YSc6N7 (C2/m)

The starting structure is that of ScN (Fm-3m), with 1/7 of the Sc replaced by Y in one ordered arrangement.

We optimised the atoms and lattice with plane-wave r2SCAN in VASP, keeping the symmetry. For comparison we relaxed it with the machine-learned potential PET-MAD-S 1.6.

Computing times, on virtual CPUs of a shared server
Method | k-points | One run
r2SCAN (VASP) | 8×8×4 | not given
r2SCAN (GPAW) | 8×8×4 | 2.3 h on 8 CPUs
LAK (VASP) | 8×8×4 | not given
PET-MAD-S 1.6 | n/a | under 1 s on 1 CPU
One run is the wall time to compute the 14-atom cell from scratch, at fixed geometry with those k-points, plus any analysis of its bands, orbitals and charges, which differs between methods.

The crystal is monoclinic (C2/m). Its primitive cell in fractional coordinates:
a, b, c = 3.23, 7.229, 7.921 Å; α, β, γ = 111.44°, 90°, 102.91°
N 0.0754 0.1508 0.7269
N 0.9246 0.8492 0.2731
N 0.7857 0.5714 0.8556
N 0.646 0.292 0.4248
N 0.5 0 0
N 0.354 0.708 0.5752
N 0.2143 0.4286 0.1444
Sc 0.356 0.712 0.0691
Sc 0.2174 0.4348 0.645
Sc 0.072 0.144 0.2096
Sc 0.928 0.856 0.7904
Sc 0.7826 0.5652 0.355
Sc 0.644 0.288 0.9309
Y 0.5 0 0.5

Y has 6 N at 2.35 Å; Sc has 6 N at 2.19 to 2.32 Å.

At 0 K, PBEsol in the program VASP finds no imaginary vibration at the zone centre.

Formation energy (eV/atom): r2SCAN gives −2.159, PET-MAD-S 1.6 gives −2.165
Bulk modulus (GPa): PET-MAD-S 1.6 gives 185